Tetragonal BaPd2Ag4 from first principles

BaPd2Ag4 was built from CaPd2Ag4 (I4/mmm) by replacing Ca by Ba.

We optimised the atoms and lattice with plane-wave r2SCAN, keeping the symmetry. For comparison we relaxed it with the hybrid HSE06 and PBEsol.

Computing times, on virtual CPUs of a shared AMD EPYC server
Method | k-points | One run
r2SCAN | 8×8×8 | 60 s on 1 CPU
PBEsol | 8×8×8 | 43 s on 1 CPU
r2SCAN+SOC | 8×8×8 | 71 s on 2 CPUs
HSE06 | 7×7×7 | 39 s on 8 CPUs
One run is the wall time to compute the 7-atom cell from scratch, at fixed geometry with those k-points, plus any analysis of its bands, orbitals and charges, which differs between methods.

The resistivity is only the part that phonons cause in a perfect, ordered crystal, by the Boltzmann equation with harmonic phonons and no thermal expansion. In tests, half of 74 compounds measured 1.1 to 2 times r2SCAN's value, or 1.2 to 2.1 times PBEsol's, in part from their defects. A quarter measured more, carbides often several times as much, and a few about a third less than was computed. The mean over directions is the inverse of the mean conductivity, and is near a polycrystal's value. HSE06 tends to make a metal's bands too wide and its moments too large, so a GGA is often nearer to measurement.

The crystal is tetragonal (I4/mmm). Its primitive cell in extended XYZ format, in Å:
7
Lattice="-3.5524 3.5524 2.7749 3.5524 -3.5524 2.7749 3.5524 3.5524 -2.7749" pbc="T T T"
Ba 0 0 0
Pd 0 3.552 1.387
Pd 3.552 0 1.387
Ag 2.165 2.165 0
Ag 1.387 1.387 2.775
Ag 1.387 -1.387 2.775
Ag -1.387 1.387 2.775

Formation energy (eV/atom): r2SCAN gives −0.203, HSE06 gives −0.235, PBEsol gives −0.173
Volume per atom (Å³): r2SCAN gives 20.01, HSE06 gives 20.44, PBEsol gives 19.23
Resistivity from phonons at 300 K (mean over directions), in μΩ cm: r2SCAN gives 16.7, PBEsol gives 17.0
Bulk modulus (GPa): HSE06 gives 73, PBEsol gives 95

It has no band gap in r2SCAN. It has none in HSE06 either.

At 0 K, r2SCAN finds no imaginary vibration in a supercell of 56 atoms.